Relaxed structures: CuCl

In CuCl, a fraction x of the Cl atoms was replaced by Br. Every composition used one cell of 8 atoms with 4 of these sites, and the atoms and the lattice relaxed.

CuCl (F-43m), relaxed in PBE+SOC (our DFT code):
{"group": "F-43m", "cell": {"a": 5.424}, "sites": [["Cl", "4c", 0.25, 0.25, 0.25], ["Cu", "4a", 0, 0, 0]]}

CuCl (F-43m), relaxed in LDA (SIESTA):
{"group": "F-43m", "cell": {"a": 5.247}, "sites": [["Cl", "4c", 0.25, 0.25, 0.25], ["Cu", "4a", 0, 0, 0]]}

Cu4BrCl3 (P-43m), relaxed in PBE+SOC (our DFT code):
{"group": "P-43m", "cell": {"a": 5.498}, "sites": [["Br", "1b", 0.5, 0.5, 0.5], ["Cl", "3d", 0, 0, 0.5], ["Cu", "4e", 0.2396, 0.2396, 0.2396]]}

Cu4BrCl3 (P-43m), relaxed in r2SCAN (our DFT code):
{"group": "P-43m", "cell": {"a": 5.431}, "sites": [["Br", "1b", 0.5, 0.5, 0.5], ["Cl", "3d", 0, 0, 0.5], ["Cu", "4e", 0.2387, 0.2387, 0.2387]]}

Cu4BrCl3 (P-43m), relaxed in LDA (SIESTA):
{"group": "P-43m", "cell": {"a": 5.321}, "sites": [["Br", "1b", 0.5, 0.5, 0.5], ["Cl", "3d", 0, 0, 0.5], ["Cu", "4e", 0.2382, 0.2382, 0.2382]]}

Cu2BrCl (P-4m2), relaxed in PBE+SOC (our DFT code):
{"group": "P-4m2", "cell": {"a": 3.946, "c": 5.559}, "sites": [["Br", "1c", 0.5, 0.5, 0.5], ["Cl", "1a", 0, 0, 0], ["Cu", "2g", 0, 0.5, 0.2305]]}

Cu2BrCl (P-4m2), relaxed in r2SCAN (our DFT code):
{"group": "P-4m2", "cell": {"a": 3.903, "c": 5.478}, "sites": [["Br", "1c", 0.5, 0.5, 0.5], ["Cl", "1a", 0, 0, 0], ["Cu", "2g", 0, 0.5, 0.2287]]}

Cu2BrCl (P-4m2), relaxed in LDA (SIESTA):
{"group": "P-4m2", "cell": {"a": 3.831, "c": 5.351}, "sites": [["Br", "1c", 0.5, 0.5, 0.5], ["Cl", "1a", 0, 0, 0], ["Cu", "2g", 0, 0.5, 0.2271]]}

Cu4Br3Cl (P-43m), relaxed in PBE+SOC (our DFT code):
{"group": "P-43m", "cell": {"a": 5.648}, "sites": [["Br", "3c", 0, 0.5, 0.5], ["Cl", "1a", 0, 0, 0], ["Cu", "4e", 0.2407, 0.2407, 0.7593]]}

Cu4Br3Cl (P-43m), relaxed in r2SCAN (our DFT code):
{"group": "P-43m", "cell": {"a": 5.581}, "sites": [["Br", "3c", 0, 0.5, 0.5], ["Cl", "1a", 0, 0, 0], ["Cu", "4e", 0.2399, 0.2399, 0.7601]]}

Cu4Br3Cl (P-43m), relaxed in LDA (SIESTA):
{"group": "P-43m", "cell": {"a": 5.47}, "sites": [["Br", "3c", 0, 0.5, 0.5], ["Cl", "1a", 0, 0, 0], ["Cu", "4e", 0.2392, 0.2392, 0.7608]]}

CuBr (F-43m), relaxed in PBE+SOC (our DFT code):
{"group": "F-43m", "cell": {"a": 5.723}, "sites": [["Br", "4c", 0.25, 0.25, 0.25], ["Cu", "4a", 0, 0, 0]]}
